Ca4RhIn3 (Pmm2)

Ca4RhIn3 was built from Ca4RhGa3 (Pmm2) by replacing Ga by In.

How was it computed?
The geometry is from r2SCAN (VASP, 450 eV cutoff) under symmetry constraints. Values from PBEsol (GPAW) and the machine-learned potential SevenNet-l3i5 follow a separate relaxation.

Computing times, on virtual CPUs of a shared AMD EPYC server
Method | k-points | One run
r2SCAN (VASP) | 10×9×4 | not given
PBEsol (GPAW) | 10×9×4 | 4.8 min on 8 CPUs
r2SCAN-L (VASP) | 10×9×4 | not given
SevenNet-l3i5 | n/a | under 1 s on 1 CPU
One run is the wall time to compute the 8-atom cell from scratch, at fixed geometry with those k-points, plus any analysis of its bands, orbitals and charges, which differs between methods.

The density of states is a broadened average over interpolated bands, and can be 20% or more from the value at the Fermi level itself.

What does the calculation predict?
Property | Method and value
Formation energy (eV/atom) | r2SCAN gives −0.500, PBEsol gives −0.427, SevenNet-l3i5 gives −0.449
Volume per atom (Å³) | r2SCAN gives 28.40, PBEsol gives 27.26, SevenNet-l3i5 gives 28.40
Bulk modulus (GPa) | SevenNet-l3i5 gives 33
Density of states at E_F (states/eV per atom) | r2SCAN gives 0.48, PBEsol gives 0.53

It has no band gap in r2SCAN, and the states at the Fermi level are mainly In p, Rh d and Ca d.

What is known of its stability?
At 0 K, SevenNet-l3i5 finds it unstable, with imaginary vibration in a supercell of 64 atoms (down to 57i cm⁻¹).

Where are the atoms?
data_Ca4RhIn3
_symmetry_space_group_name_H-M 'Pmm2'
_symmetry_Int_Tables_number 25
_cell_length_a 4.179
_cell_length_b 4.689
_cell_length_c 11.594
_cell_angle_alpha 90
_cell_angle_beta 90
_cell_angle_gamma 90
loop_
_atom_site_label
_atom_site_fract_x
_atom_site_fract_y
_atom_site_fract_z
Ca1 0 0 0.9846
Ca2 0 0.5 0.3082
Ca3 0.5 0 0.5327
Ca4 0.5 0.5 0.7959
In1 0 0.5 0.5956
In2 0.5 0 0.2312
In3 0.5 0.5 0.0771
Rh1 0 0 0.714